Relaxed structures from a DFT study of Cu on Mo's site in MoS2 (R3m)

They can include metastable forms and reference structures, such as a clean host or a free molecule. Learned potentials proposed many of the starting structures, and made any amorphous part.

A periodic cell (CuMo15S32, charge -3, atomic moments summing to 1.6 μB), relaxed in r2SCAN+rVV10:
48
Lattice="6.3508 -3.6667 -6.1949 0 7.3333 -6.1949 6.3508 3.6667 6.1949" pbc="T T T"
S 6.354 -1.699 -7.781
S 4.771 0.981 -7.78
S 7.939 0.981 -7.779
S 3.199 3.678 -7.768
S 6.354 3.697 -7.771
S 9.511 3.68 -7.769
S 1.614 6.416 -7.688
S 11.105 6.426 -7.687
Mo 4.778 -0.832 -6.227
Mo 7.925 -0.831 -6.226
Mo 3.205 1.868 -6.205
Mo 6.355 1.877 -6.214
Mo 9.505 1.869 -6.204
Mo 1.648 4.524 -6.177
Mo 11.061 4.528 -6.179
Mo 4.779 4.596 -6.202
Mo 7.931 4.597 -6.203
Mo 3.253 7.327 -6.19
Mo 6.354 7.326 -6.204
S 6.353 -1.775 -4.726
S 4.78 0.96 -4.647
S 7.929 0.962 -4.647
S 3.222 3.658 -4.619
S 6.356 3.689 -4.643
S 9.489 3.662 -4.621
S 1.68 6.376 -4.612
S 4.796 6.414 -4.627
S 7.916 6.417 -4.63
S 11.032 6.384 -4.615
S 4.786 -0.916 -1.573
S 7.925 -0.914 -1.573
S 6.352 1.841 -1.553
S 9.549 1.835 -1.551
S 4.759 4.596 -1.552
S 7.947 4.599 -1.553
S 3.153 1.831 -1.548
S 6.353 7.345 -1.531
Mo 9.457 0.001 0.003
Mo 4.751 2.759 -0.008
Mo 7.953 2.76 -0.01
Mo 6.353 5.506 0.003
Cu 6.356 10.407 0.091
S 3.142 1.847 1.526
S 6.353 1.845 1.535
S 9.561 1.85 1.525
S 4.752 4.591 1.546
S 7.955 4.592 1.545
S 6.352 7.331 1.551

A periodic cell (CuMo15S32, charge -1), relaxed in r2SCAN+rVV10:
48
Lattice="6.3508 -3.6667 -6.1949 0 7.3333 -6.1949 6.3508 3.6667 6.1949" pbc="T T T"
S 6.346 -1.645 -7.833
S 4.757 1.008 -7.796
S 7.948 1.006 -7.795
S 3.185 3.682 -7.765
S 6.356 3.711 -7.769
S 1.529 6.436 -7.596
S 11.169 6.463 -7.599
Mo 4.787 -0.826 -6.261
Mo 7.907 -0.833 -6.266
Mo 3.188 1.864 -6.21
Mo 6.353 1.885 -6.226
Mo 9.518 1.864 -6.21
Mo 1.633 4.501 -6.157
Mo 4.771 4.597 -6.198
Mo 7.939 4.6 -6.197
Mo 3.23 7.33 -6.19
Mo 11.08 4.503 -6.146
S 6.34 -1.772 -4.768
S 4.777 0.961 -4.668
S 7.927 0.953 -4.67
S 3.224 3.648 -4.611
S 9.483 3.646 -4.61
S 6.355 3.689 -4.646
S 1.687 6.342 -4.575
S 4.786 6.419 -4.629
S 7.924 6.424 -4.628
S 11.054 6.353 -4.591
S 4.776 -0.916 -1.566
S 7.925 -0.915 -1.567
S 3.148 1.821 -1.575
S 6.349 1.837 -1.569
S 9.545 1.832 -1.577
S 4.761 4.588 -1.563
S 7.942 4.592 -1.562
S 3.181 7.36 -1.566
S 6.35 7.325 -1.523
Mo 6.352 0.005 -0.011
Mo 9.467 0.008 -0.006
Mo 4.744 2.749 -0.026
Mo 7.954 2.753 -0.026
Mo 6.352 5.485 0.004
Cu 6.362 10.422 0.172
S 3.128 1.851 1.51
S 6.349 1.851 1.525
S 9.566 1.855 1.508
S 4.748 4.571 1.54
S 7.955 4.573 1.541
S 6.357 7.283 1.578

A periodic cell (CuMo15S32, charge -1, atomic moments summing to 1.6 μB), relaxed in r2SCAN+rVV10:
48
Lattice="6.3508 -3.6667 -6.1949 0 7.3333 -6.1949 6.3508 3.6667 6.1949" pbc="T T T"
S 6.36 -1.651 -7.869
S 4.757 0.996 -7.797
S 6.35 3.697 -7.767
S 3.18 3.689 -7.746
S 9.523 3.682 -7.747
S 1.584 6.433 -7.639
S 11.122 6.427 -7.646
Mo 3.185 1.853 -6.208
Mo 6.352 1.868 -6.223
Mo 9.52 1.853 -6.203
Mo 4.777 4.592 -6.191
Mo 7.926 4.592 -6.194
Mo 1.649 4.56 -6.14
Mo 11.054 4.556 -6.144
S 6.35 -1.905 -4.837
S 4.778 0.916 -4.678
S 7.924 0.922 -4.671
S 3.23 3.638 -4.611
S 9.474 3.641 -4.611
S 6.353 3.674 -4.638
S 10.966 6.342 -4.55
S 4.798 6.422 -4.625
S 7.916 6.424 -4.633
S 1.73 6.345 -4.544
S 4.774 -0.917 -1.562
S 7.918 -0.921 -1.57
S 3.178 1.824 -1.576
S 6.348 1.841 -1.569
S 9.529 1.826 -1.595
S 4.772 4.606 -1.556
S 7.931 4.61 -1.563
S 1.6 4.657 -1.594
S 6.354 7.377 -1.5
Mo 1.575 2.803 -0.084
Mo 11.134 2.802 -0.098
Mo 3.242 0.014 0.013
Mo 6.352 0.005 -0.011
Mo 9.461 0.009 -0.009
Mo 4.755 2.762 -0.019
Mo 7.952 2.762 -0.03
Mo 6.353 5.513 0.014
Cu 6.349 10.533 0.214
S 3.15 1.859 1.522
S 6.359 1.852 1.528
S 9.561 1.852 1.502
S 7.951 4.581 1.544
S 4.758 4.587 1.551
S 6.351 7.337 1.58

A periodic cell (CuMo15S32, charge -1, atomic moments summing to 3.4 μB), relaxed in r2SCAN+rVV10:
48
Lattice="6.3508 -3.6667 -6.1949 0 7.3333 -6.1949 6.3508 3.6667 6.1949" pbc="T T T"
S 6.352 -1.663 -7.876
S 6.352 3.69 -7.763
S 3.173 3.687 -7.746
S 9.531 3.688 -7.747
S 1.57 6.448 -7.653
S 11.134 6.448 -7.655
Mo 3.18 1.85 -6.207
Mo 9.525 1.85 -6.207
Mo 6.352 1.858 -6.224
Mo 1.623 4.558 -6.154
Mo 4.775 4.59 -6.194
Mo 7.93 4.59 -6.194
Mo 11.082 4.559 -6.155
Mo 3.24 7.32 -6.183
Mo 9.465 7.32 -6.183
S 6.354 -1.868 -4.791
S 4.774 0.921 -4.672
S 7.931 0.921 -4.673
S 3.212 3.646 -4.619
S 9.493 3.646 -4.62
S 6.353 3.666 -4.643
S 1.704 6.371 -4.567
S 4.803 6.411 -4.623
S 7.903 6.411 -4.622
S 11.001 6.371 -4.567
S 4.78 -0.926 -1.57
S 7.926 -0.926 -1.569
S 3.173 1.82 -1.572
S 6.353 1.836 -1.571
S 9.532 1.82 -1.571
S 1.6 4.648 -1.596
S 4.772 4.596 -1.563
S 7.933 4.595 -1.563
S 11.105 4.648 -1.595
S 6.352 7.36 -1.52
Mo 1.582 2.807 -0.08
Mo 11.124 2.807 -0.079
Mo 6.353 0.002 -0.009
Mo 4.762 2.756 -0.02
Mo 7.943 2.756 -0.019
Mo 6.352 5.507 0.007
Cu 6.352 10.635 0.211
S 6.352 1.846 1.538
S 3.143 1.856 1.514
S 9.562 1.856 1.514
S 4.759 4.579 1.547
S 7.946 4.579 1.548
S 6.352 7.325 1.577

A periodic cell (CuMo15S32, charge +1, atomic moments summing to 1.6 μB), relaxed in r2SCAN+rVV10:
48
Lattice="6.3508 -3.6667 -6.1949 0 7.3333 -6.1949 6.3508 3.6667 6.1949" pbc="T T T"
S 6.362 -1.666 -7.86
S 6.355 3.675 -7.772
S 9.532 3.682 -7.724
S 7.958 6.406 -7.724
S 11.177 6.443 -7.596
Mo 4.767 -0.884 -6.212
Mo 6.343 1.848 -6.221
Mo 4.76 4.579 -6.223
Mo 7.916 4.571 -6.179
Mo 11.085 4.562 -6.118
Mo 9.509 7.276 -6.102
S 1.532 6.443 -4.766
S 6.363 -1.789 -4.726
S 4.756 0.937 -4.663
S 7.934 0.921 -4.672
S 3.166 3.667 -4.67
S 4.74 6.408 -4.664
S 9.477 3.612 -4.612
S 6.319 3.66 -4.645
S 7.866 6.393 -4.606
S 10.95 6.298 -4.494
S 8.037 10.013 -1.662
S 4.811 -0.934 -1.603
S 3.184 1.837 -1.609
S 6.369 1.824 -1.575
S 4.769 4.579 -1.574
S 7.924 4.554 -1.561
S 11.096 4.602 -1.577
S 1.602 4.657 -1.598
S 9.521 7.311 -1.582
S 9.546 1.784 -1.517
S 6.314 7.323 -1.542
Cu 0.291 0.222 -0.235
Mo 3.206 -0.04 -0.077
Mo 1.582 2.808 -0.078
Mo 6.34 0.006 -0.011
Mo 4.764 2.739 -0.033
Mo 7.941 2.726 0.006
Mo 3.18 5.494 -0.01
Mo 6.342 5.483 -0.001
Mo 9.511 5.494 -0.021
Mo 7.931 8.214 -0.035
S 3.146 1.816 1.482
S 4.758 4.553 1.548
S 6.331 1.827 1.55
S 9.549 1.839 1.574
S 7.936 4.566 1.553
S 6.366 7.31 1.566

A periodic cell (CuMo15S32, charge +1, atomic moments summing to 3.2 μB), relaxed in r2SCAN+rVV10:
48
Lattice="6.3508 -3.6667 -6.1949 0 7.3333 -6.1949 6.3508 3.6667 6.1949" pbc="T T T"
S 6.323 -1.765 -7.751
S 6.357 3.666 -7.767
S 1.629 6.365 -7.754
Mo 7.914 -0.878 -6.213
Mo 6.347 1.844 -6.207
Mo 4.77 4.574 -6.211
Mo 7.941 4.585 -6.212
Mo 3.209 7.285 -6.216
S 6.325 -1.77 -4.674
S 7.941 0.938 -4.651
S 6.358 3.672 -4.651
S 9.523 3.665 -4.651
S 1.631 6.366 -4.671
S 11.145 6.439 -4.71
S 4.754 0.945 -4.641
S 3.193 3.647 -4.644
S 4.781 6.399 -4.646
S 7.927 6.411 -4.646
S 4.785 -0.936 -1.583
S 7.929 -0.923 -1.582
S 3.142 1.815 -1.566
S 6.335 1.83 -1.577
S 9.516 1.837 -1.567
S 1.588 4.607 -1.572
S 4.755 4.567 -1.574
S 7.928 4.572 -1.571
S 11.106 4.61 -1.578
S 3.174 7.331 -1.575
S 6.347 7.318 -1.569
S 9.544 7.31 -1.581
Mo 6.346 0.002 -0.018
Mo 9.48 0.006 -0.014
Cu 0.15 0.089 -0.029
Mo 4.743 2.734 -0.019
Mo 7.923 2.742 -0.015
Mo 11.076 2.807 -0.012
Mo 3.179 5.501 -0.016
Mo 6.342 5.487 -0.017
Mo 9.519 5.496 -0.014
Mo 4.755 8.221 -0.016
Mo 7.97 8.192 -0.016
S 3.147 1.815 1.529
S 6.332 1.83 1.541
S 9.512 1.837 1.543
S 4.756 4.566 1.54
S 7.925 4.573 1.542
S 6.347 7.319 1.537
S 4.791 2.771 4.671

A periodic cell (CuMo15S32, charge +3), relaxed in r2SCAN+rVV10:
48
Lattice="6.3508 -3.6667 -6.1949 0 7.3333 -6.1949 6.3508 3.6667 6.1949" pbc="T T T"
S 6.365 3.684 -7.745
S 9.551 3.699 -7.685
S 7.942 6.403 -7.717
S 11.157 6.456 -7.574
Mo 6.36 1.842 -6.208
Mo 1.607 4.565 -6.192
Mo 4.766 4.596 -6.197
Mo 7.925 4.577 -6.149
Mo 9.495 7.297 -6.129
Mo 11.075 4.584 -6.049
S 6.374 -1.868 -4.784
S 1.528 6.487 -4.772
S 4.773 0.916 -4.665
S 7.948 0.913 -4.655
S 9.467 3.594 -4.58
S 3.185 3.672 -4.646
S 6.326 3.658 -4.625
S 4.764 6.424 -4.631
S 7.885 6.409 -4.581
S 10.941 6.284 -4.465
S 0.049 1.983 -1.653
S 1.676 -0.942 -1.604
S 4.832 -0.926 -1.592
S 6.386 1.837 -1.567
S 3.224 1.858 -1.606
S 4.796 4.597 -1.558
S 7.93 4.579 -1.551
S 11.11 4.611 -1.575
S 1.626 4.665 -1.593
S 9.527 7.332 -1.554
S 9.54 1.797 -1.543
S 6.322 7.36 -1.493
Cu 0.356 0.223 -0.215
Mo 3.259 -0.007 -0.056
Mo 1.627 2.818 -0.071
Mo 6.352 0.021 0.008
Mo 7.962 2.739 0.004
Mo 4.79 2.754 -0.02
Mo 11.117 2.784 -0.042
Mo 3.203 5.49 0.009
Mo 6.357 5.509 0.025
Mo 9.516 5.499 -0.008
S 3.179 1.84 1.505
S 6.359 1.849 1.564
S 9.556 1.841 1.568
S 4.78 4.562 1.57
S 7.953 4.573 1.564
S 6.376 7.32 1.61

A periodic cell (CuMo15S32, charge -2, atomic moments summing to 0.8 μB), relaxed in r2SCAN+rVV10:
48
Lattice="6.3508 -3.6667 -6.1949 0 7.3333 -6.1949 6.3508 3.6667 6.1949" pbc="T T T"
S 6.353 -1.703 -7.759
S 4.766 0.971 -7.765
S 7.943 0.97 -7.764
S 3.197 3.663 -7.764
S 6.354 3.688 -7.766
S 1.629 6.397 -7.722
S 11.079 6.398 -7.722
Mo 7.919 -0.851 -6.209
Mo 4.794 -0.848 -6.21
Mo 3.191 1.851 -6.199
Mo 6.355 1.871 -6.204
Mo 9.52 1.85 -6.198
Mo 1.648 4.541 -6.188
Mo 11.063 4.541 -6.188
Mo 4.779 4.587 -6.201
Mo 7.93 4.587 -6.201
Mo 3.233 7.319 -6.193
Mo 6.356 7.329 -6.201
Mo 9.474 7.318 -6.195
S 6.353 -1.733 -4.675
S 4.771 0.962 -4.64
S 7.938 0.96 -4.64
S 3.211 3.655 -4.626
S 6.355 3.685 -4.639
S 9.499 3.655 -4.626
S 1.66 6.379 -4.631
S 4.79 6.414 -4.634
S 7.92 6.413 -4.633
S 11.048 6.378 -4.629
S 4.783 -0.916 -1.567
S 7.924 -0.917 -1.569
S 6.354 1.837 -1.554
S 4.765 4.582 -1.552
S 7.944 4.582 -1.552
S 3.16 7.33 -1.568
S 3.149 1.829 -1.545
S 9.56 1.83 -1.546
S 6.354 7.334 -1.535
Mo 4.757 2.747 -0.003
Mo 7.954 2.748 -0.004
Mo 6.355 5.494 0.004
Cu 6.354 10.425 0.037
S 3.147 1.834 1.536
S 6.356 1.835 1.546
S 9.564 1.834 1.533
S 6.354 7.329 1.545
S 4.762 4.577 1.554
S 7.948 4.578 1.553

A periodic cell (CuMo15S32, charge -2, atomic moments summing to 2.5 μB), relaxed in r2SCAN+rVV10:
48
Lattice="6.3508 -3.6667 -6.1949 0 7.3333 -6.1949 6.3508 3.6667 6.1949" pbc="T T T"
S 6.355 -1.668 -7.873
S 6.354 3.694 -7.768
S 3.182 3.692 -7.75
S 9.526 3.691 -7.75
S 1.568 6.46 -7.622
S 11.137 6.455 -7.625
Mo 3.196 1.855 -6.211
Mo 6.354 1.86 -6.23
Mo 9.513 1.855 -6.211
Mo 4.78 4.593 -6.196
Mo 7.928 4.593 -6.196
Mo 1.654 4.563 -6.142
Mo 11.054 4.561 -6.142
S 6.356 -1.919 -4.84
S 4.783 0.915 -4.676
S 7.926 0.915 -4.676
S 3.234 3.641 -4.615
S 9.474 3.64 -4.615
S 6.354 3.668 -4.646
S 4.801 6.419 -4.625
S 7.906 6.418 -4.624
S 10.966 6.348 -4.544
S 1.739 6.352 -4.546
S 4.784 -0.92 -1.572
S 7.924 -0.921 -1.572
S 3.186 1.826 -1.582
S 6.355 1.837 -1.568
S 9.525 1.824 -1.581
S 1.597 4.648 -1.605
S 4.774 4.611 -1.562
S 7.936 4.61 -1.562
S 11.112 4.648 -1.605
S 6.354 7.385 -1.501
Mo 1.592 2.803 -0.087
Mo 11.12 2.803 -0.087
Mo 3.26 0.014 0.005
Mo 6.355 -0.006 -0.013
Mo 9.447 0.011 0.006
Mo 4.762 2.765 -0.025
Mo 7.949 2.765 -0.025
Mo 6.355 5.519 0.01
Cu 6.35 10.551 0.236
S 6.355 1.848 1.525
S 3.153 1.862 1.512
S 9.558 1.861 1.511
S 4.757 4.59 1.542
S 7.953 4.589 1.542
S 6.354 7.341 1.577

A periodic cell (CuMo15S32, atomic moments summing to 0.8 μB), relaxed in r2SCAN+rVV10:
48
Lattice="6.3508 -3.6667 -6.1949 0 7.3333 -6.1949 6.3508 3.6667 6.1949" pbc="T T T"
S 6.352 -1.653 -7.87
S 7.949 0.999 -7.794
S 6.356 3.676 -7.769
S 9.537 3.69 -7.726
S 7.971 6.408 -7.721
S 11.223 6.465 -7.571
Mo 7.917 -0.847 -6.28
Mo 3.205 7.265 -6.276
Mo 6.341 1.848 -6.221
Mo 4.762 4.576 -6.22
Mo 7.921 4.57 -6.18
Mo 11.095 4.561 -6.117
Mo 9.522 7.283 -6.099
S 1.514 6.441 -4.787
S 6.356 -1.795 -4.736
S 4.758 0.935 -4.656
S 7.928 0.92 -4.671
S 3.168 3.661 -4.661
S 4.739 6.403 -4.663
S 9.484 3.618 -4.611
S 6.323 3.658 -4.646
S 7.877 6.393 -4.609
S 10.985 6.317 -4.502
S 4.814 -0.942 -1.601
S 3.17 1.828 -1.606
S 6.362 1.819 -1.571
S 4.761 4.577 -1.569
S 7.922 4.553 -1.555
S 11.093 4.605 -1.581
S 9.517 7.309 -1.579
S 9.54 1.79 -1.519
S 6.313 7.319 -1.537
Cu 0.331 0.26 -0.247
Mo 6.341 -0.004 -0.01
Mo 4.756 2.732 -0.033
Mo 7.932 2.722 0.008
Mo 11.099 2.796 -0.024
Mo 3.174 5.499 -0.008
Mo 6.337 5.478 0.004
Mo 9.517 5.492 -0.018
Mo 7.928 8.191 -0.029
S 3.128 1.804 1.471
S 6.322 1.821 1.55
S 4.748 4.546 1.547
S 9.552 1.843 1.572
S 7.934 4.562 1.553
S 6.365 7.305 1.567
S 8.027 2.683 4.532

A periodic cell (CuMo15S32, atomic moments summing to 2.5 μB), relaxed in r2SCAN+rVV10:
48
Lattice="6.3508 -3.6667 -6.1949 0 7.3333 -6.1949 6.3508 3.6667 6.1949" pbc="T T T"
S 6.353 -1.632 -7.882
S 4.748 0.999 -7.79
S 6.352 3.696 -7.764
S 3.17 3.685 -7.739
S 9.534 3.684 -7.74
S 1.58 6.425 -7.661
S 11.126 6.424 -7.662
Mo 3.172 1.847 -6.202
Mo 6.352 1.867 -6.221
Mo 4.775 4.59 -6.19
Mo 7.93 4.589 -6.191
Mo 3.226 7.318 -6.188
Mo 9.48 7.316 -6.191
Mo 1.619 4.559 -6.149
Mo 11.085 4.559 -6.15
S 6.353 -1.85 -4.795
S 4.774 0.921 -4.676
S 7.931 0.921 -4.676
S 3.212 3.644 -4.615
S 9.492 3.644 -4.615
S 6.353 3.671 -4.636
S 1.707 6.359 -4.561
S 4.797 6.418 -4.626
S 7.909 6.418 -4.627
S 10.995 6.356 -4.56
S 4.779 -0.924 -1.564
S 7.925 -0.925 -1.565
S 3.172 1.817 -1.582
S 6.352 1.836 -1.574
S 9.534 1.817 -1.583
S 4.775 4.594 -1.562
S 7.93 4.594 -1.562
S 1.606 4.666 -1.594
S 6.353 7.355 -1.515
Mo 1.571 2.808 -0.095
Mo 11.136 2.808 -0.096
Mo 6.353 0.011 -0.008
Mo 4.759 2.752 -0.022
Mo 7.947 2.752 -0.023
Mo 3.182 5.514 -0.008
Mo 6.352 5.5 0.013
Cu 6.35 10.66 0.222
S 6.353 1.848 1.538
S 9.567 1.849 1.507
S 3.139 1.851 1.509
S 4.759 4.571 1.552
S 7.946 4.57 1.552
S 6.352 7.317 1.585

A periodic cell (CuMo15S32, atomic moments summing to 4.1 μB), relaxed in r2SCAN+rVV10:
48
Lattice="6.3508 -3.6667 -6.1949 0 7.3333 -6.1949 6.3508 3.6667 6.1949" pbc="T T T"
S 6.349 3.661 -7.767
S 6.349 -1.807 -7.729
S 1.606 6.406 -7.727
S 11.085 6.402 -7.746
Mo 6.35 1.836 -6.209
Mo 1.622 4.544 -6.209
Mo 4.769 4.579 -6.211
Mo 7.933 4.581 -6.216
Mo 3.233 7.322 -6.205
S 6.346 -1.794 -4.673
S 6.353 3.666 -4.656
S 9.512 3.661 -4.651
S 1.62 6.396 -4.672
S 11.112 6.416 -4.71
S 4.761 0.936 -4.644
S 7.941 0.937 -4.644
S 3.193 3.655 -4.645
S 4.787 6.403 -4.64
S 7.923 6.405 -4.646
S 4.779 -0.929 -1.584
S 7.914 -0.93 -1.592
S 3.169 1.829 -1.562
S 6.347 1.831 -1.574
S 9.528 1.835 -1.569
S 1.586 4.596 -1.577
S 4.763 4.578 -1.572
S 7.937 4.58 -1.572
S 11.113 4.6 -1.578
S 3.156 7.32 -1.587
S 6.353 7.336 -1.568
S 9.543 7.323 -1.58
Cu 0.042 0.032 -0.001
Mo 6.35 -0.006 -0.019
Mo 9.466 -0.01 -0.026
Mo 4.764 2.747 -0.016
Mo 7.935 2.747 -0.019
Mo 1.607 2.795 -0.009
Mo 11.091 2.797 -0.012
Mo 3.171 5.502 -0.018
Mo 6.35 5.498 -0.02
Mo 9.529 5.502 -0.016
Mo 4.728 8.211 -0.026
S 3.177 1.833 1.541
S 6.351 1.831 1.538
S 9.523 1.828 1.532
S 4.765 4.582 1.537
S 7.934 4.58 1.537
S 6.346 7.336 1.529

A periodic cell (CuMo15S32, charge +2, atomic moments summing to 0.8 μB), relaxed in r2SCAN+rVV10:
48
Lattice="6.3508 -3.6667 -6.1949 0 7.3333 -6.1949 6.3508 3.6667 6.1949" pbc="T T T"
S 6.36 3.671 -7.762
S 9.533 3.686 -7.703
S 7.953 6.404 -7.721
S 11.15 6.447 -7.604
Mo 4.77 -0.891 -6.22
Mo 6.346 1.838 -6.216
Mo 1.611 4.58 -6.222
Mo 4.765 4.579 -6.218
Mo 7.913 4.571 -6.167
Mo 11.066 4.595 -6.097
Mo 9.49 7.28 -6.093
S 6.347 -1.891 -4.784
S 1.532 6.445 -4.785
S 4.757 0.922 -4.665
S 7.932 0.892 -4.672
S 3.173 3.663 -4.669
S 4.734 6.416 -4.665
S 9.473 3.606 -4.604
S 6.317 3.652 -4.638
S 7.851 6.398 -4.595
S 10.912 6.304 -4.461
S 0.01 1.983 -1.685
S 4.829 -0.935 -1.608
S 6.375 1.833 -1.572
S 3.199 1.852 -1.626
S 1.605 4.649 -1.595
S 4.775 4.596 -1.568
S 7.919 4.569 -1.558
S 11.098 4.594 -1.573
S 9.524 7.313 -1.573
S 9.536 1.786 -1.516
S 6.315 7.363 -1.519
Cu 0.285 0.162 -0.28
Mo 3.22 -0.029 -0.102
Mo 1.587 2.787 -0.09
Mo 6.341 0.007 -0.007
Mo 4.769 2.745 -0.034
Mo 7.944 2.735 0.009
Mo 3.182 5.487 0
Mo 6.346 5.507 0.007
Mo 9.51 5.49 -0.02
S 3.149 1.813 1.475
S 6.331 1.835 1.552
S 9.544 1.837 1.577
S 4.766 4.559 1.553
S 7.936 4.578 1.557
S 6.362 7.342 1.573
S 8.071 2.689 4.502

A periodic cell (CuMo15S32, charge +2, atomic moments summing to 2.3 μB), relaxed in r2SCAN+rVV10:
48
Lattice="6.3508 -3.6667 -6.1949 0 7.3333 -6.1949 6.3508 3.6667 6.1949" pbc="T T T"
S 6.364 -1.719 -7.759
S 3.191 3.662 -7.754
S 6.365 3.677 -7.753
S 4.767 0.957 -7.75
S 1.601 6.411 -7.718
Cu 6.385 -3.524 -6.198
Mo 4.776 -0.857 -6.197
Mo 7.949 -0.857 -6.197
Mo 3.174 1.838 -6.192
Mo 6.365 1.858 -6.191
Mo 4.778 4.587 -6.196
Mo 7.954 4.588 -6.196
Mo 3.22 7.3 -6.197
Mo 9.513 7.303 -6.2
S 1.604 6.413 -4.67
S 11.138 6.419 -4.676
S 6.365 -1.723 -4.637
S 4.768 0.953 -4.634
S 7.962 0.954 -4.635
S 3.191 3.668 -4.634
S 6.366 3.683 -4.633
S 9.539 3.667 -4.636
S 4.793 6.412 -4.631
S 7.939 6.413 -4.632
S 4.794 -0.923 -1.567
S 7.937 -0.922 -1.567
S 3.169 1.829 -1.55
S 6.363 1.839 -1.567
S 9.557 1.833 -1.551
S 1.61 4.624 -1.557
S 4.778 4.568 -1.561
S 7.949 4.569 -1.559
S 3.189 7.329 -1.559
S 6.365 7.309 -1.56
S 4.788 10.086 -1.521
Mo 6.364 0.02 -0.002
Mo 4.773 2.74 -0.002
Mo 7.953 2.74 -0.001
Mo 3.204 5.504 0.001
Mo 6.363 5.486 -0.002
Mo 4.777 8.217 -0.001
Mo 7.955 8.212 -0.001
S 3.172 1.831 1.548
S 9.555 1.833 1.548
S 6.363 1.839 1.563
S 4.78 4.568 1.56
S 7.946 4.569 1.56
S 6.365 7.309 1.557

A periodic cell (CuMo15S32, charge -4, atomic moments summing to 0.8 μB), relaxed in r2SCAN+rVV10:
48
Lattice="6.3508 -3.6667 -6.1949 0 7.3333 -6.1949 6.3508 3.6667 6.1949" pbc="T T T"
S 6.354 -1.731 -7.781
S 4.774 0.965 -7.783
S 7.935 0.965 -7.782
S 3.201 3.681 -7.77
S 6.354 3.692 -7.771
S 9.507 3.682 -7.77
S 1.614 6.443 -7.675
S 11.098 6.444 -7.674
Mo 4.764 -0.838 -6.223
Mo 7.943 -0.837 -6.221
Mo 3.214 1.87 -6.207
Mo 6.354 1.866 -6.217
Mo 9.494 1.871 -6.207
Mo 1.655 4.53 -6.179
Mo 11.053 4.531 -6.179
Mo 4.781 4.596 -6.204
Mo 7.928 4.596 -6.204
Mo 3.284 7.333 -6.187
Mo 6.355 7.308 -6.204
Mo 9.427 7.335 -6.187
S 6.354 -1.797 -4.722
S 4.783 0.95 -4.647
S 7.925 0.952 -4.647
S 3.223 3.661 -4.623
S 6.355 3.682 -4.648
S 9.486 3.663 -4.623
S 1.682 6.396 -4.622
S 4.805 6.408 -4.617
S 7.906 6.409 -4.617
S 11.028 6.397 -4.622
S 4.793 -0.92 -1.584
S 7.918 -0.92 -1.584
S 6.353 1.837 -1.552
S 4.759 4.601 -1.552
S 7.948 4.602 -1.552
S 3.163 1.835 -1.543
S 9.543 1.835 -1.545
S 6.354 7.358 -1.531
Mo 4.755 2.761 -0.007
Mo 7.952 2.761 -0.008
Mo 6.354 5.516 0
Cu 6.354 10.42 0.09
S 6.354 1.841 1.536
S 3.152 1.852 1.526
S 9.555 1.853 1.525
S 4.752 4.598 1.542
S 7.955 4.598 1.542
S 6.354 7.343 1.547

A periodic cell (CuMo15S32, charge +2, atomic moments summing to 0.7 μB), relaxed in r2SCAN+rVV10:
48
Lattice="6.3508 -3.6667 -6.1949 0 7.3333 -6.1949 6.3508 3.6667 6.1949" pbc="T T T"
S 6.345 3.678 -7.757
S 1.673 6.365 -7.811
S 6.338 -1.771 -7.731
S 7.927 0.947 -7.741
S 9.506 3.678 -7.75
Mo 1.618 4.617 -6.256
Mo 4.752 -0.862 -6.172
Mo 7.91 -0.872 -6.188
Mo 9.524 1.845 -6.197
Mo 6.338 1.861 -6.188
Mo 4.768 4.592 -6.205
Mo 7.919 4.6 -6.196
Mo 11.072 4.602 -6.201
Mo 3.191 7.305 -6.193
Mo 9.464 7.322 -6.194
S 3.159 3.684 -4.662
S 1.627 6.423 -4.667
S 6.316 -1.743 -4.615
S 4.733 0.967 -4.627
S 7.933 0.951 -4.637
S 6.339 3.688 -4.633
S 9.509 3.673 -4.647
S 4.777 6.42 -4.639
S 7.899 6.425 -4.623
S 11.031 6.399 -4.617
S 4.776 -0.906 -1.569
S 7.904 -0.905 -1.567
S 6.33 1.855 -1.562
S 4.748 4.59 -1.565
S 7.916 4.592 -1.565
S 9.546 7.313 -1.568
S 6.332 7.362 -1.575
S 11.07 -0.892 -1.537
S 3.138 1.836 -1.544
S 9.519 1.849 -1.541
S 11.095 4.611 -1.546
Mo 6.343 0.028 -0.002
Mo 4.741 2.758 -0.002
Mo 7.917 2.763 0.002
Mo 6.337 5.525 -0.017
Mo 9.5 5.507 -0.002
Cu 12.44 0.151 0.052
S 6.351 7.377 1.518
S 3.149 1.838 1.553
S 9.506 1.848 1.557
S 6.328 1.854 1.561
S 4.761 4.6 1.552
S 7.906 4.6 1.555

A periodic cell (CuMo15S32, charge +2, atomic moments summing to 0.9 μB), relaxed in r2SCAN+rVV10:
48
Lattice="6.3508 -3.6667 -6.1949 0 7.3333 -6.1949 6.3508 3.6667 6.1949" pbc="T T T"
S 4.765 0.944 -7.75
S 6.341 3.677 -7.756
S 7.921 6.406 -7.757
S 11.08 6.37 -7.751
S 6.391 -1.739 -7.741
S 1.552 6.438 -7.689
Mo 4.774 -0.87 -6.197
Mo 7.97 -0.83 -6.194
Mo 3.172 1.839 -6.193
Mo 6.357 1.855 -6.196
Mo 4.758 4.596 -6.194
Mo 7.93 4.575 -6.199
Mo 11.091 4.554 -6.193
Mo 3.24 7.314 -6.19
Mo 9.534 7.278 -6.211
S 1.575 6.445 -4.666
S 6.396 -1.725 -4.646
S 4.769 0.942 -4.64
S 7.963 0.973 -4.629
S 9.509 3.646 -4.638
S 3.168 3.68 -4.638
S 6.346 3.68 -4.636
S 4.788 6.413 -4.618
S 7.933 6.405 -4.64
S 11.08 6.352 -4.642
S 4.783 -0.92 -1.572
S 6.372 1.832 -1.567
S 9.566 1.82 -1.553
S 1.608 4.636 -1.569
S 4.784 4.568 -1.566
S 7.953 4.566 -1.557
S 3.163 7.316 -1.566
S 6.346 7.312 -1.559
S 9.521 7.338 -1.555
S 3.188 1.838 -1.547
Mo 6.348 0.016 0
Cu 0.359 0.271 0.009
Mo 4.789 2.746 -0.002
Mo 7.962 2.73 -0.003
Mo 3.2 5.498 -0.006
Mo 6.359 5.486 -0.005
Mo 7.931 8.212 -0.003
S 9.564 1.815 1.543
S 3.192 1.847 1.552
S 6.374 1.835 1.563
S 4.783 4.571 1.56
S 7.948 4.565 1.554
S 6.345 7.309 1.554
